Tetragonal Ti4Ni4In2SbP from first principles

Ti4Ni4In2SbP was derived from Ti2Ni2InSb (I-42d) by replacing 50% of the Sb by Bi in an ordered pattern, then replacing Bi by P.

Method
Our DFT code relaxed the cell in HSE06, with our DFT code's soft PAW datasets, plane waves to 420 eV, Gaussian smearing of 0.02 eV, and energies, forces and stresses corrected to twice the k-points along each axis by r2SCAN's change. A copy was also relaxed with r2SCAN (our DFT code) and the machine-learned potential PET-OMat-S+D3(BJ).

Computing times, on virtual CPUs of a shared AMD EPYC server
Method | k-points | One run
HSE06 (our DFT code) | 4×4×4 | 92 s on 2 CPUs
r2SCAN (our DFT code) | 6×6×6 | 92 s on 1 CPU
r2SCAN+rVV10 (our DFT code) | 6×6×6 | 80 s on 1 CPU
TASK (VASP) | 6×6×6 | not given
PET-OMat-S+D3(BJ) | n/a | under 1 s on 1 CPU
One run is the wall time to compute the 12-atom cell from scratch, at fixed geometry with those k-points, plus any analysis of its bands, orbitals and charges, which differs between methods. Semilocal runs correct the energies, forces and stresses of HSE06 (our DFT code) for a coarse k-mesh, and a single run's time leaves them out.

The properties listed below are for a state with no moment on Ni. Spin-orbit coupling is left out of the properties listed below, though the crystal holds Sb. The formation energy's elemental references include orthorhombic P.

Structure
The crystal is tetragonal (I-4). Its primitive cell in extended XYZ format, in Å:
12
Lattice="-2.8894 2.8894 5.7795 2.8894 -2.8894 5.7795 2.8894 2.8894 -5.7795" pbc="T T T"
Ti 2.889 0 0.02
Ti 2.889 0 5.76
Ti 0 0 8.71
Ti 0 0 2.849
Ni 1.53 1.304 4.258
Ni 4.194 1.359 1.522
Ni 1.359 1.585 -1.522
Ni -1.304 1.53 7.301
In 0 2.889 2.89
In 0 0 0
P 2.889 0 2.89
Sb 0 0 5.779

Properties
Property | Method and value
Band gap (eV) | HSE06 gives 0.61, r2SCAN gives 0.53
Formation energy (eV/atom) | HSE06 gives −0.591, r2SCAN gives −0.593, PET-OMat-S+D3(BJ) gives −0.509
Volume per atom (Å³) | HSE06 gives 16.08, r2SCAN gives 16.24, PET-OMat-S+D3(BJ) gives 15.96
Bulk modulus (GPa) | PET-OMat-S+D3(BJ) gives 136

Stability
At 0 K, HSE06 finds no imaginary vibration at the zone centre.